Trigonal BaSrSi4 from first principles

The starting structure is that of BaSi2 (P-3m1), with 1/2 of the Ba replaced by Sr in one ordered arrangement.

Structure relaxed by PBE in a DFT program. Relaxed separately: the machine-learned potential PET-OMat-S and r2SCAN+rVV10.

Computing times, on virtual CPUs of a shared Intel Xeon (Granite Rapids) server
Method | k-points | One run
PBE | 12×12×4 | 20 s on 1 CPU
r2SCAN+rVV10 | 12×12×4 | 42 s on 1 CPU
PET-OMat-S | n/a | under 1 s on 1 CPU
One run is the wall time to compute the 6-atom cell from scratch, at fixed geometry with those k-points, plus any analysis of its bands, orbitals and charges, which differs between methods.

The density of states is a broadened average over interpolated bands, and can be 20% or more from the value at the Fermi level itself.

The crystal is trigonal (P-3m1). Its primitive cell in JSON:
{"lattice_angstrom": [[2.0159, -3.4916, 0.0], [2.0159, 3.4916, 0.0], [0.0, 0.0, 10.4528]], "species": ["Si", "Si", "Si", "Si", "Sr", "Ba"], "fractional": [[0.3333, 0.6667, 0.2927], [0.6667, 0.3333, 0.2223], [0.3333, 0.6667, 0.7777], [0.6667, 0.3333, 0.7073], [0.0, 0.0, 0.5], [0.0, 0.0, 0.0]]}

Property | Method and value
Formation energy (eV/atom) | PBE gives −0.365, PET-OMat-S gives −0.343, r2SCAN+rVV10 gives −0.447
Volume per atom (Å³) | PBE gives 24.52, PET-OMat-S gives 24.66, r2SCAN+rVV10 gives 24.19
Bulk modulus (GPa) | PBE gives 53, PET-OMat-S gives 52
Density of states at E_F (states/eV per atom) | PBE gives 0.27, r2SCAN+rVV10 gives 0.24
Shear modulus (GPa) | PBE gives 36, PET-OMat-S gives 36
Highest phonon at Γ (cm⁻¹) | PBE gives 399, PET-OMat-S gives 402

It has no band gap in PBE.

At 0 K, PBE finds no imaginary vibration at the zone centre.